Relaxed structures: CdZn5Se6

In CdZn5Se6, one Zn atom in 10 (site 1 of 3) was replaced by Fe or Ga. All runs used one cell of 24 atoms, in which the atoms and the lattice relaxed.

CdZn5Se6 (C222), relaxed in r2SCAN:
{"group": "C222", "cell": {"a": 5.744, "b": 17.212, "c": 5.745}, "sites": [["Cd", "2a", 0, 0, 0], ["Se", "4k", 0.25, 0.25, 0.7541], ["Se", "8l", 0.238, 0.4115, 0.2636], ["Zn", "2c", 0, 0.5, 0.5], ["Zn", "4g", 0, 0.3319, 0], ["Zn", "4h", 0, 0.1699, 0.5]]}

CdZn5Se6 (started in C222), relaxed in PBEsol (doubtful: it relaxed to a cell whose proportions differ from the given one's by over 8%):
{"group": "P2", "cell": {"a": 5.709, "b": 5.711, "c": 9.015, "beta": 108.45}, "sites": [["Cd", "1a", 0, 0, 0], ["Se", "1b", 0, 0.7541, 0.5], ["Se", "1d", 0.5, 0.246, 0.5], ["Se", "2e", 0.1733, 0.2634, 0.8233], ["Se", "2e", 0.3501, 0.7366, 0.1767], ["Zn", "1c", 0.5, 0.5, 0], ["Zn", "2e", 0.1699, 0.5, 0.3398], ["Zn", "2e", 0.332, 0, 0.664]]}

Fe substituting for Zn (site 1 of 3) in CdZn5Se6 (C222), 1 in 10, spin-polarized, relaxed in r2SCAN:
24
Lattice="5.7353 0 5.7734 -5.7348 0 5.7729 2.8675 -8.5901 0.0001" pbc="T T T"
Se 1.438 -4.296 1.414
Zn 2.868 -5.673 2.886
Zn 0 -2.918 2.875
Zn 2.869 -0.01 2.904
Se 1.35 -7.064 4.233
Se -1.425 -4.299 4.341
Se 1.492 -1.523 4.258
Se 4.297 -4.294 4.357
Cd -2.85 -8.58 5.779
Cd 2.851 -8.584 5.768
Fe 0.001 -5.706 5.774
Zn 5.734 -5.704 5.773
Zn -2.86 -2.891 5.771
Zn 2.861 -2.892 5.775
Se 1.426 -4.298 7.207
Se -1.348 -7.065 7.315
Se 4.362 -7.072 7.287
Se -1.503 -1.521 7.298
Se 4.236 -1.519 7.282
Zn 2.867 -0.005 8.642
Zn 2.868 -5.667 8.661
Zn 0.001 -2.913 8.671
Se 1.372 -7.072 10.032
Se 1.512 -1.517 10.028

Fe substituting for Zn (site 1 of 3) in CdZn5Se6 (C222), 1 in 10, spin-polarized, relaxed in PBEsol (doubtful: it relaxed to a cell whose proportions differ from the given one's by over 8%):
24
Lattice="5.6962 0 5.7134 -5.6976 -0.0002 5.7148 2.8483 -8.5378 -0.0003" pbc="T T T"
Se 1.425 -4.272 1.405
Zn 2.848 -5.647 2.856
Zn -0.002 -2.907 2.858
Zn -2.846 0.001 2.853
Zn 2.845 0 2.86
Se 1.33 -7.006 4.219
Se 1.481 -1.505 4.211
Se -1.405 -4.288 4.323
Se 4.269 -4.27 4.308
Cd -2.836 -8.535 5.717
Cd 2.835 -8.528 5.712
Fe -0.001 -5.669 5.715
Zn 5.695 -5.671 5.713
Zn -2.843 -2.875 5.716
Zn 2.842 -2.869 5.713
Se 1.404 -4.286 7.106
Se -1.332 -7.008 7.208
Se 4.335 -7.028 7.217
Se -1.493 -1.509 7.221
Se 4.208 -1.51 7.215
Zn 2.847 -5.626 8.571
Zn 0.001 -2.904 8.571
Se 1.36 -7.03 9.925
Se 1.497 -1.514 9.922

Ga substituting for Zn (site 1 of 3) in CdZn5Se6 (C222), 1 in 10, relaxed in r2SCAN:
24
Lattice="5.7678 -0.0073 5.7856 -5.7895 0.0069 5.8074 2.9 -8.6404 -0.0052" pbc="T T T"
Se 1.448 -4.309 1.418
Zn 2.895 -5.679 2.888
Zn -0.002 -2.918 2.874
Zn 2.886 -0.034 2.931
Se 1.44 -7.154 4.206
Se -1.482 -4.273 4.346
Se 1.513 -1.565 4.281
Se 4.34 -4.321 4.362
Cd 8.65 -8.643 5.776
Ga -0.007 -5.781 5.792
Zn 5.777 -5.738 5.784
Zn -2.916 -2.869 5.804
Zn 2.894 -2.929 5.788
Cd 0.018 -0.02 5.797
Se 4.398 -7.104 7.316
Se 1.45 -4.292 7.265
Se -1.526 -1.513 7.329
Se 4.25 -1.54 7.292
Se -1.425 -7.148 7.399
Zn 2.876 -5.714 8.692
Zn -0.021 -2.903 8.717
Zn 2.878 -0.02 8.651
Se 1.359 -7.102 10.066
Se 1.495 -1.493 10.064

Ga substituting for Zn (site 1 of 3) in CdZn5Se6 (C222), 1 in 10, relaxed in PBEsol (doubtful: it relaxed to a cell whose proportions differ from the given one's by over 8%):
24
Lattice="5.7267 -0.0008 5.7398 -5.764 0.0014 5.7771 2.8743 -8.5812 -0.0098" pbc="T T T"
Se 1.43 -4.274 1.405
Zn 2.869 -5.622 2.864
Zn -0.001 -2.9 2.862
Zn 2.866 -0.023 2.903
Se 1.424 -7.096 4.174
Se -1.471 -4.254 4.327
Se 4.309 -4.283 4.326
Se 1.492 -1.536 4.25
Zn 5.732 -5.697 5.739
Zn 2.864 -2.901 5.74
Cd 5.702 -0.018 5.732
Ga -0.019 -5.765 5.756
Zn -2.904 -2.858 5.776
Cd 0.007 -0.015 5.768
Se 1.423 -4.266 7.202
Se 4.207 -1.527 7.249
Se -1.449 -7.098 7.341
Se 4.357 -7.049 7.26
Se -1.529 -1.498 7.28
Zn 2.845 -5.683 8.633
Zn 2.843 -0.013 8.597
Zn -0.038 -2.886 8.653
Se 1.334 -7.055 9.997
Se 1.474 -1.491 9.994
